Relaxed structures: PbSnSSe

In PbSnSSe, every Pb atom was replaced by Ge or Cd. Each began in the structure of PbSnSSe, and the atoms and the lattice relaxed within its symmetry.

PbSnSSe (P4/mmm), unstable to distortion according to a learned potential, relaxed in PBE (VASP):
{"group": "P4/mmm", "cell": {"a": 4.264, "c": 6.056}, "sites": [["Pb", "1d", 0.5, 0.5, 0.5], ["S", "1b", 0, 0, 0.5], ["Se", "1c", 0.5, 0.5, 0], ["Sn", "1a", 0, 0, 0]]}

CdSnSSe (P4/mmm), held on the lattice of PbSnSSe, relaxed in PBE (VASP):
{"group": "P4/mmm", "cell": {"a": 4.266, "c": 6.052}, "sites": [["Cd", "1d", 0.5, 0.5, 0.5], ["S", "1b", 0, 0, 0.5], ["Se", "1c", 0.5, 0.5, 0], ["Sn", "1a", 0, 0, 0]]}
